Relaxed structures: K2BaSi4

A uniaxial stress strained K2BaSi4 along [010]. Positive strain is tensile. The atoms and the rest of the lattice relaxed, so that the only stress is the imposed one.

K2BaSi4 (Ima2), +0.8% uniaxial strain along [010], relaxed in PBE:
{"group": "Ima2", "cell": {"a": 10.001, "b": 19.352, "c": 8.954}, "sites": [["Ba", "4a", 0, 0, 0.9872], ["Ba", "4b", 0.25, 0.1716, 0.6722], ["K", "4a", 0, 0, 0.4845], ["K", "4b", 0.25, 0.6181, 0.8282], ["K", "8c", 0.0457, 0.7306, 0.5024], ["Si", "4b", 0.25, 0.0536, 0.2423], ["Si", "4b", 0.25, 0.1449, 0.0593], ["Si", "4b", 0.25, 0.5208, 0.2336], ["Si", "4b", 0.25, 0.6046, 0.4326], ["Si", "8c", 0.1266, 0.6281, 0.2078], ["Si", "8c", 0.128, 0.1588, 0.2927]]}

K2BaSi4 (Ima2), +1.6% uniaxial strain along [010], relaxed in PBE:
{"group": "Ima2", "cell": {"a": 9.964, "b": 19.506, "c": 8.938}, "sites": [["Ba", "4a", 0, 0, 0.9872], ["Ba", "4b", 0.25, 0.1714, 0.6715], ["K", "4a", 0, 0, 0.4846], ["K", "4b", 0.25, 0.6169, 0.8286], ["K", "8c", 0.0465, 0.7306, 0.5023], ["Si", "4b", 0.25, 0.0545, 0.2425], ["Si", "4b", 0.25, 0.1451, 0.0591], ["Si", "4b", 0.25, 0.5217, 0.2333], ["Si", "4b", 0.25, 0.6046, 0.433], ["Si", "8c", 0.1261, 0.6281, 0.2079], ["Si", "8c", 0.1275, 0.1589, 0.2928]]}

K2BaSi4 (Ima2), +2.4% uniaxial strain along [010], relaxed in PBE:
{"group": "Ima2", "cell": {"a": 9.928, "b": 19.659, "c": 8.923}, "sites": [["Ba", "4a", 0, 0, 0.9871], ["Ba", "4b", 0.25, 0.1711, 0.6708], ["K", "4a", 0, 0, 0.4847], ["K", "4b", 0.25, 0.6159, 0.829], ["K", "8c", 0.0472, 0.7306, 0.5022], ["Si", "4b", 0.25, 0.0553, 0.2427], ["Si", "4b", 0.25, 0.1453, 0.0588], ["Si", "4b", 0.25, 0.5225, 0.233], ["Si", "4b", 0.25, 0.6047, 0.4334], ["Si", "8c", 0.1256, 0.6281, 0.208], ["Si", "8c", 0.127, 0.159, 0.2929]]}

K2BaSi4 (Ima2), +2.4% uniaxial strain along [010], other dimensions held, relaxed in PBE:
{"group": "Ima2", "cell": {"a": 10.036, "b": 19.659, "c": 8.971}, "sites": [["Ba", "4a", 0, 0, 0.9848], ["Ba", "4b", 0.25, 0.1729, 0.6718], ["K", "4a", 0, 0, 0.4854], ["K", "4b", 0.25, 0.6154, 0.8289], ["K", "8c", 0.0469, 0.7303, 0.5023], ["Si", "4b", 0.25, 0.0556, 0.2412], ["Si", "4b", 0.25, 0.1463, 0.0597], ["Si", "4b", 0.25, 0.5222, 0.2333], ["Si", "4b", 0.25, 0.6045, 0.4329], ["Si", "8c", 0.1269, 0.628, 0.2083], ["Si", "8c", 0.1283, 0.1592, 0.2933]]}
